Relaxed structures: In4AlP5

In In4AlP5, one P atom in 15 (next to 4 In) was replaced by Ge, As or Te. All runs used one cell of 30 atoms, in which the atoms and the lattice relaxed.

In4AlP5 (I-4), relaxed in PBEsol (VASP):
{"group": "I-4", "cell": {"a": 9.152, "c": 5.793}, "sites": [["Al", "2a", 0, 0, 0], ["In", "8g", 0.1009, 0.2963, 0.4997], ["P", "2c", 0, 0.5, 0.25], ["P", "8g", 0.094, 0.809, 0.7656]]}

Ge substituting for P (next to 4 In) in In4AlP5 (I-4), 1 in 15, relaxed in PBEsol (VASP):
{"group": "I-4", "cell": {"a": 9.199, "c": 17.344}, "sites": [["Al", "2d", 0, 0.5, 0.75], ["Al", "4f", 0, 0.5, 0.0839], ["Ge", "2a", 0, 0, 0], ["In", "8g", 0.0992, 0.2027, 0.2491], ["In", "8g", 0.1019, 0.2082, 0.9167], ["In", "8g", 0.1042, 0.2018, 0.5834], ["P", "4e", 0, 0, 0.3333], ["P", "8g", 0.0889, 0.6914, 0.4953], ["P", "8g", 0.095, 0.6901, 0.8277], ["P", "8g", 0.0963, 0.6904, 0.162]]}

As substituting for P (next to 4 In) in In4AlP5 (I-4), 1 in 15, relaxed in PBEsol (VASP):
{"group": "I-4", "cell": {"a": 9.173, "c": 17.418}, "sites": [["Al", "2d", 0, 0.5, 0.75], ["Al", "4f", 0, 0.5, 0.0833], ["As", "2a", 0, 0, 0], ["In", "8g", 0.0995, 0.2033, 0.2497], ["In", "8g", 0.1022, 0.2029, 0.5833], ["In", "8g", 0.1031, 0.2091, 0.9148], ["P", "4e", 0, 0, 0.3334], ["P", "8g", 0.0917, 0.6913, 0.4949], ["P", "8g", 0.0951, 0.6898, 0.1619], ["P", "8g", 0.0953, 0.6902, 0.8276]]}

Te substituting for P (next to 4 In) in In4AlP5 (I-4), 1 in 15, relaxed in PBEsol (VASP):
{"group": "I-4", "cell": {"a": 9.252, "c": 17.515}, "sites": [["Al", "2d", 0, 0.5, 0.75], ["Al", "4f", 0, 0.5, 0.0829], ["In", "8g", 0.0969, 0.2024, 0.2497], ["In", "8g", 0.1032, 0.2017, 0.5833], ["In", "8g", 0.112, 0.2269, 0.9077], ["P", "4e", 0, 0, 0.3337], ["P", "8g", 0.0884, 0.6922, 0.4942], ["P", "8g", 0.0954, 0.687, 0.1625], ["P", "8g", 0.0985, 0.6889, 0.8262], ["Te", "2a", 0, 0, 0]]}
